Relaxed structures: Th3N4

In Th3N4, one Th atom in 21 (4-fold site) was replaced by Y or La. All runs used one cell of 49 atoms, in which the atoms and the lattice relaxed.

Y substituting for Th (4-fold site) in Th3N4 (R-3m), 1 in 21, relaxed in r2SCAN:
{"group": "R3", "cell": {"a": 10.211, "c": 27.483}, "sites": [["N", "3a", 0, 0, 0.1324], ["N", "3a", 0, 0, 0.3761], ["N", "3a", 0, 0, 0.6233], ["N", "3a", 0, 0, 0.8692], ["N", "9b", 0.0455, 0.2372, 0.0436], ["N", "9b", 0.0467, 0.2362, 0.7991], ["N", "9b", 0.0491, 0.2378, 0.5338], ["N", "9b", 0.0497, 0.24, 0.2885], ["N", "9b", 0.1382, 0.7154, 0.3762], ["N", "9b", 0.1425, 0.7149, 0.6227], ["N", "9b", 0.1428, 0.7146, 0.8673], ["N", "9b", 0.1442, 0.7167, 0.1326], ["Th", "3a", 0, 0, 0.2218], ["Th", "3a", 0, 0, 0.9996], ["Th", "9b", 0.0463, 0.237, 0.8884], ["Th", "9b", 0.0477, 0.2364, 0.6683], ["Th", "9b", 0.0506, 0.2409, 0.4447], ["Th", "9b", 0.1426, 0.7165, 0.778], ["Th", "9b", 0.1428, 0.7145, 0.9998], ["Th", "9b", 0.1437, 0.7159, 0.2224], ["Y", "3a", 0, 0, 0.7818]]}

Y substituting for Th (4-fold site) in Th3N4 (R-3m), 1 in 21, relaxed in PBEsol:
{"group": "R3", "cell": {"a": 10.157, "c": 26.957}, "sites": [["N", "3a", 0, 0, 0.1305], ["N", "3a", 0, 0, 0.3768], ["N", "3a", 0, 0, 0.6238], ["N", "3a", 0, 0, 0.8675], ["N", "9b", 0.0478, 0.8095, 0.7993], ["N", "9b", 0.0487, 0.805, 0.2904], ["N", "9b", 0.0487, 0.8092, 0.044], ["N", "9b", 0.05, 0.811, 0.5342], ["N", "9b", 0.1424, 0.4296, 0.623], ["N", "9b", 0.1425, 0.4263, 0.3781], ["N", "9b", 0.144, 0.4306, 0.8677], ["N", "9b", 0.1445, 0.4289, 0.1329], ["Th", "3a", 0, 0, 0.0004], ["Th", "3a", 0, 0, 0.7777], ["Th", "9b", 0.048, 0.8095, 0.6669], ["Th", "9b", 0.0491, 0.8104, 0.4438], ["Th", "9b", 0.0496, 0.8092, 0.8891], ["Th", "9b", 0.1425, 0.4296, 0.7779], ["Th", "9b", 0.1432, 0.4259, 0.2225], ["Th", "9b", 0.1446, 0.4303, 0.9982], ["Y", "3a", 0, 0, 0.2186]]}

La substituting for Th (4-fold site) in Th3N4 (R-3m), 1 in 21, relaxed in r2SCAN:
{"group": "R3", "cell": {"a": 10.237, "c": 27.559}, "sites": [["La", "3a", 0, 0, 0.2219], ["N", "3a", 0, 0, 0.1293], ["N", "3a", 0, 0, 0.3764], ["N", "3a", 0, 0, 0.6234], ["N", "3a", 0, 0, 0.8669], ["N", "9b", 0.0464, 0.809, 0.7989], ["N", "9b", 0.0486, 0.8101, 0.5339], ["N", "9b", 0.0492, 0.8043, 0.2908], ["N", "9b", 0.0497, 0.8084, 0.0438], ["N", "9b", 0.137, 0.4214, 0.8666], ["N", "9b", 0.1418, 0.4262, 0.378], ["N", "9b", 0.1441, 0.4307, 0.6234], ["N", "9b", 0.1449, 0.4298, 0.1325], ["Th", "3a", 0, 0, 0.0012], ["Th", "3a", 0, 0, 0.7779], ["Th", "9b", 0.0469, 0.8083, 0.667], ["Th", "9b", 0.0476, 0.8097, 0.8886], ["Th", "9b", 0.0485, 0.81, 0.4443], ["Th", "9b", 0.1415, 0.4277, 0.7783], ["Th", "9b", 0.1433, 0.4284, 0.9995], ["Th", "9b", 0.1434, 0.4283, 0.2219]]}

La substituting for Th (4-fold site) in Th3N4 (R-3m), 1 in 21, relaxed in PBEsol:
{"group": "R3", "cell": {"a": 10.181, "c": 27.026}, "sites": [["La", "3a", 0, 0, 0.222], ["N", "3a", 0, 0, 0.1291], ["N", "3a", 0, 0, 0.3765], ["N", "3a", 0, 0, 0.6235], ["N", "3a", 0, 0, 0.8669], ["N", "9b", 0.0465, 0.8091, 0.7989], ["N", "9b", 0.0486, 0.8101, 0.534], ["N", "9b", 0.0492, 0.8042, 0.2908], ["N", "9b", 0.0499, 0.8084, 0.0439], ["N", "9b", 0.1375, 0.4219, 0.8668], ["N", "9b", 0.1415, 0.426, 0.3781], ["N", "9b", 0.1445, 0.4308, 0.6234], ["N", "9b", 0.1448, 0.4299, 0.1326], ["Th", "3a", 0, 0, 0.0014], ["Th", "3a", 0, 0, 0.7775], ["Th", "9b", 0.0472, 0.8085, 0.6671], ["Th", "9b", 0.0474, 0.8097, 0.8891], ["Th", "9b", 0.0484, 0.81, 0.4439], ["Th", "9b", 0.1413, 0.4276, 0.7778], ["Th", "9b", 0.1435, 0.4287, 0.9992], ["Th", "9b", 0.1435, 0.4284, 0.2224]]}
